Relaxed structures: CuIn4

A uniaxial stress strained CuIn4 along [100]. Positive strain is tensile. The atoms and the rest of the lattice relaxed, so that the only stress is the imposed one.

CuIn4 (I4/mmm), -3% uniaxial strain along [100], relaxed in PBE:
{"group": "Immm", "cell": {"a": 3.203, "b": 3.327, "c": 22.155}, "sites": [["Cu", "2a", 0, 0, 0], ["In", "4i", 0, 0, 0.1919], ["In", "4i", 0, 0, 0.4231]]}

CuIn4 (I4/mmm), -1.5% uniaxial strain along [100], relaxed in PBE:
{"group": "Immm", "cell": {"a": 3.253, "b": 3.307, "c": 21.928}, "sites": [["Cu", "2a", 0, 0, 0], ["In", "4i", 0, 0, 0.1918], ["In", "4i", 0, 0, 0.4229]]}

CuIn4 (I4/mmm), +1.5% uniaxial strain along [100], relaxed in PBE:
{"group": "Immm", "cell": {"a": 3.292, "b": 3.352, "c": 21.458}, "sites": [["Cu", "2a", 0, 0, 0], ["In", "4i", 0, 0, 0.1921], ["In", "4i", 0, 0, 0.4225]]}

CuIn4 (I4/mmm), +3% uniaxial strain along [100], relaxed in PBE:
{"group": "Immm", "cell": {"a": 3.279, "b": 3.401, "c": 21.351}, "sites": [["Cu", "2a", 0, 0, 0], ["In", "4i", 0, 0, 0.192], ["In", "4i", 0, 0, 0.4226]]}

CuIn4 (I4/mmm), +3% uniaxial strain along [100], other dimensions held, relaxed in PBE:
{"group": "Immm", "cell": {"a": 3.302, "b": 3.401, "c": 21.646}, "sites": [["Cu", "2a", 0, 0, 0], ["In", "4i", 0, 0, 0.1917], ["In", "4i", 0, 0, 0.4232]]}
